Relaxed structures: Sr2RhPt3Si4

In Sr2RhPt3Si4, every Rh atom was replaced by Co, Ni or Ru. Each began in the structure of Sr2RhPt3Si4, and the atoms and the lattice relaxed within its symmetry.

Sr2RhPt3Si4 (P-4m2), relaxed in AM05 (VASP):
{"group": "P-4m2", "cell": {"a": 4.18, "c": 10.088}, "sites": [["Pt", "1b", 0.5, 0.5, 0], ["Pt", "2g", 0, 0.5, 0.6247], ["Rh", "1a", 0, 0, 0], ["Si", "1c", 0.5, 0.5, 0.5], ["Si", "1d", 0, 0, 0.5], ["Si", "2g", 0, 0.5, 0.8713], ["Sr", "2g", 0, 0.5, 0.2545]]}

Sr2RhPt3Si4 (P-4m2), relaxed in r2SCAN+rVV10 (our DFT code):
{"group": "P-4m2", "cell": {"a": 4.203, "c": 10.098}, "sites": [["Pt", "1b", 0.5, 0.5, 0], ["Pt", "2g", 0, 0.5, 0.6243], ["Rh", "1a", 0, 0, 0], ["Si", "1c", 0.5, 0.5, 0.5], ["Si", "1d", 0, 0, 0.5], ["Si", "2g", 0, 0.5, 0.8721], ["Sr", "2g", 0, 0.5, 0.2543]]}

Sr2RhPt3Si4 (P-4m2), relaxed in HSE06 (our DFT code):
{"group": "P-4m2", "cell": {"a": 4.188, "c": 10.165}, "sites": [["Pt", "1b", 0.5, 0.5, 0], ["Pt", "2g", 0, 0.5, 0.6242], ["Rh", "1a", 0, 0, 0], ["Si", "1c", 0.5, 0.5, 0.5], ["Si", "1d", 0, 0, 0.5], ["Si", "2g", 0, 0.5, 0.8712], ["Sr", "2g", 0, 0.5, 0.2556]]}

Sr2RhPt3Si4 (P-4m2), relaxed in WC (SIESTA):
{"group": "P-4m2", "cell": {"a": 4.215, "c": 10.099}, "sites": [["Pt", "1b", 0.5, 0.5, 0], ["Pt", "2g", 0, 0.5, 0.6247], ["Rh", "1a", 0, 0, 0], ["Si", "1c", 0.5, 0.5, 0.5], ["Si", "1d", 0, 0, 0.5], ["Si", "2g", 0, 0.5, 0.8714], ["Sr", "2g", 0, 0.5, 0.2541]]}

Sr2CoPt3Si4 (P-4m2), spin-polarized, relaxed in PBEsol (our DFT code):
{"group": "P-4m2", "cell": {"a": 4.186, "c": 9.966}, "sites": [["Co", "1a", 0, 0, 0], ["Pt", "1b", 0.5, 0.5, 0], ["Pt", "2g", 0, 0.5, 0.6255], ["Si", "1c", 0.5, 0.5, 0.5], ["Si", "1d", 0, 0, 0.5], ["Si", "2g", 0, 0.5, 0.8789], ["Sr", "2g", 0, 0.5, 0.2498]]}

Sr2CoPt3Si4 (P-4m2), spin-polarized, relaxed in AM05 (VASP):
{"group": "P-4m2", "cell": {"a": 4.178, "c": 9.973}, "sites": [["Co", "1a", 0, 0, 0], ["Pt", "1b", 0.5, 0.5, 0], ["Pt", "2g", 0, 0.5, 0.6255], ["Si", "1c", 0.5, 0.5, 0.5], ["Si", "1d", 0, 0, 0.5], ["Si", "2g", 0, 0.5, 0.8785], ["Sr", "2g", 0, 0.5, 0.2499]]}

Sr2CoPt3Si4 (P-4m2), spin-polarized, relaxed in r2SCAN+rVV10 (our DFT code):
{"group": "P-4m2", "cell": {"a": 4.223, "c": 9.924}, "sites": [["Co", "1a", 0, 0, 0], ["Pt", "1b", 0.5, 0.5, 0], ["Pt", "2g", 0, 0.5, 0.6242], ["Si", "1c", 0.5, 0.5, 0.5], ["Si", "1d", 0, 0, 0.5], ["Si", "2g", 0, 0.5, 0.8802], ["Sr", "2g", 0, 0.5, 0.2494]]}

Sr2CoPt3Si4 (P-4m2), spin-polarized, relaxed in WC (SIESTA):
{"group": "P-4m2", "cell": {"a": 4.211, "c": 9.984}, "sites": [["Co", "1a", 0, 0, 0], ["Pt", "1b", 0.5, 0.5, 0], ["Pt", "2g", 0, 0.5, 0.6258], ["Si", "1c", 0.5, 0.5, 0.5], ["Si", "1d", 0, 0, 0.5], ["Si", "2g", 0, 0.5, 0.8788], ["Sr", "2g", 0, 0.5, 0.2501]]}

Sr2NiPt3Si4 (P-4m2), relaxed in PBEsol (our DFT code):
{"group": "P-4m2", "cell": {"a": 4.229, "c": 9.818}, "sites": [["Ni", "1a", 0, 0, 0], ["Pt", "1b", 0.5, 0.5, 0], ["Pt", "2g", 0, 0.5, 0.6251], ["Si", "1c", 0.5, 0.5, 0.5], ["Si", "1d", 0, 0, 0.5], ["Si", "2g", 0, 0.5, 0.8796], ["Sr", "2g", 0, 0.5, 0.2501]]}

Sr2NiPt3Si4 (P-4m2), relaxed in AM05 (VASP):
{"group": "P-4m2", "cell": {"a": 4.228, "c": 9.806}, "sites": [["Ni", "1a", 0, 0, 0], ["Pt", "1b", 0.5, 0.5, 0], ["Pt", "2g", 0, 0.5, 0.625], ["Si", "1c", 0.5, 0.5, 0.5], ["Si", "1d", 0, 0, 0.5], ["Si", "2g", 0, 0.5, 0.8797], ["Sr", "2g", 0, 0.5, 0.2502]]}

Sr2NiPt3Si4 (P-4m2), relaxed in r2SCAN+rVV10 (our DFT code):
{"group": "P-4m2", "cell": {"a": 4.242, "c": 9.847}, "sites": [["Ni", "1a", 0, 0, 0], ["Pt", "1b", 0.5, 0.5, 0], ["Pt", "2g", 0, 0.5, 0.6246], ["Si", "1c", 0.5, 0.5, 0.5], ["Si", "1d", 0, 0, 0.5], ["Si", "2g", 0, 0.5, 0.8801], ["Sr", "2g", 0, 0.5, 0.2501]]}

Sr2NiPt3Si4 (P-4m2), relaxed in WC (SIESTA):
{"group": "P-4m2", "cell": {"a": 4.249, "c": 9.854}, "sites": [["Ni", "1a", 0, 0, 0], ["Pt", "1b", 0.5, 0.5, 0], ["Pt", "2g", 0, 0.5, 0.6253], ["Si", "1c", 0.5, 0.5, 0.5], ["Si", "1d", 0, 0, 0.5], ["Si", "2g", 0, 0.5, 0.8794], ["Sr", "2g", 0, 0.5, 0.2505]]}

Sr2RuPt3Si4 (P-4m2), relaxed in PBEsol (our DFT code):
{"group": "P-4m2", "cell": {"a": 4.19, "c": 10.082}, "sites": [["Pt", "1b", 0.5, 0.5, 0], ["Pt", "2g", 0, 0.5, 0.6242], ["Ru", "1a", 0, 0, 0], ["Si", "1c", 0.5, 0.5, 0.5], ["Si", "1d", 0, 0, 0.5], ["Si", "2g", 0, 0.5, 0.8757], ["Sr", "2g", 0, 0.5, 0.2531]]}

Sr2RuPt3Si4 (P-4m2), relaxed in AM05 (VASP):
{"group": "P-4m2", "cell": {"a": 4.185, "c": 10.079}, "sites": [["Pt", "1b", 0.5, 0.5, 0], ["Pt", "2g", 0, 0.5, 0.624], ["Ru", "1a", 0, 0, 0], ["Si", "1c", 0.5, 0.5, 0.5], ["Si", "1d", 0, 0, 0.5], ["Si", "2g", 0, 0.5, 0.8757], ["Sr", "2g", 0, 0.5, 0.2531]]}

Sr2RuPt3Si4 (P-4m2), relaxed in r2SCAN+rVV10 (our DFT code):
{"group": "P-4m2", "cell": {"a": 4.204, "c": 10.11}, "sites": [["Pt", "1b", 0.5, 0.5, 0], ["Pt", "2g", 0, 0.5, 0.6234], ["Ru", "1a", 0, 0, 0], ["Si", "1c", 0.5, 0.5, 0.5], ["Si", "1d", 0, 0, 0.5], ["Si", "2g", 0, 0.5, 0.8767], ["Sr", "2g", 0, 0.5, 0.2532]]}

Sr2RuPt3Si4 (P-4m2), relaxed in HSE06 (our DFT code):
{"group": "P-4m2", "cell": {"a": 4.204, "c": 10.139}, "sites": [["Pt", "1b", 0.5, 0.5, 0], ["Pt", "2g", 0, 0.5, 0.623], ["Ru", "1a", 0, 0, 0], ["Si", "1c", 0.5, 0.5, 0.5], ["Si", "1d", 0, 0, 0.5], ["Si", "2g", 0, 0.5, 0.8785], ["Sr", "2g", 0, 0.5, 0.2542]]}

Sr2RuPt3Si4 (P-4m2), relaxed in WC (SIESTA):
{"group": "P-4m2", "cell": {"a": 4.211, "c": 10.116}, "sites": [["Pt", "1b", 0.5, 0.5, 0], ["Pt", "2g", 0, 0.5, 0.6244], ["Ru", "1a", 0, 0, 0], ["Si", "1c", 0.5, 0.5, 0.5], ["Si", "1d", 0, 0, 0.5], ["Si", "2g", 0, 0.5, 0.875], ["Sr", "2g", 0, 0.5, 0.253]]}
